Relaxed structures: LiCaMg2

One point defect at a time was put into LiCaMg2: Li-on-Mg antisite; Mg interstitial; B interstitial. The perfect cell has 32 atoms. Its lattice was held, and the atoms relaxed.

A neutral Li-on-Mg antisite in LiCaMg2 (P4/mmm), 32-atom cell, relaxed in PBE (VASP):
{"group": "I4mm", "cell": {"a": 10.223, "c": 15.819}, "sites": [["Ca", "8d", 0, 0.25, 0.4996], ["Ca", "8d", 0, 0.2503, 0.0004], ["Li", "2a", 0, 0, 0.1505], ["Li", "8d", 0, 0.2492, 0.2483], ["Li", "8d", 0, 0.2497, 0.751], ["Mg", "2a", 0, 0, 0.3511], ["Mg", "2a", 0, 0, 0.6488], ["Mg", "2a", 0, 0, 0.8526], ["Mg", "4b", 0, 0.5, 0.1484], ["Mg", "4b", 0, 0.5, 0.3515], ["Mg", "8c", 0.2473, 0.2473, 0.6485], ["Mg", "8c", 0.2492, 0.2492, 0.3514]]}

A neutral Mg interstitial in LiCaMg2 (P4/mmm), 32-atom cell, relaxed in PBE (VASP):
33
Lattice="-7.2284 7.2284 0 -7.2284 -7.2284 0 7.2284 0 7.9093" pbc="T T T"
Ca -7.224 -3.726 0.119
Ca -7.233 3.503 0.119
Ca -3.614 -3.668 0.216
Mg -8.993 -1.665 2.19
Mg -5.464 5.564 2.19
Mg -5.405 -5.613 2.352
Mg -5.42 -1.778 2.36
Mg -1.808 -1.778 2.36
Mg -9.052 1.615 2.352
Mg -5.396 1.623 2.373
Mg -1.832 1.623 2.373
Li -3.614 3.812 3.123
Li -7.255 -3.666 3.723
Li -7.201 3.562 3.723
Li -3.614 -3.626 3.909
Li -7.329 -0.169 3.972
Li 0.101 -0.169 3.972
Li -3.614 7.089 4.025
Mg -3.614 -0.071 4.231
Li -3.614 2.802 5.208
Mg -1.829 -5.434 5.528
Mg 1.839 -2.073 5.51
Mg 1.829 1.795 5.528
Mg -1.839 5.156 5.51
Mg -5.605 -2.012 5.588
Mg -1.624 -2.012 5.588
Mg -5.912 1.66 5.579
Mg -1.316 1.66 5.579
Ca -3.614 -0.009 7.697
Ca -3.614 -3.666 7.847
Ca 3.614 -0.087 7.817
Ca 0.102 -0.122 7.876
Ca -0.102 7.106 7.876

A neutral B interstitial in LiCaMg2 (P4/mmm), 32-atom cell, relaxed in PBE (VASP):
{"group": "I4/mmm", "cell": {"a": 10.223, "c": 15.819}, "sites": [["B", "2b", 0, 0, 0.5], ["Ca", "8i", 0, 0.2477, 0], ["Ca", "8j", 0, 0.2511, 0.5], ["Li", "16n", 0, 0.2513, 0.2519], ["Mg", "4e", 0, 0, 0.1531], ["Mg", "4e", 0, 0, 0.3549], ["Mg", "8g", 0, 0.5, 0.1479], ["Mg", "16m", 0.2457, 0.2457, 0.1489]]}
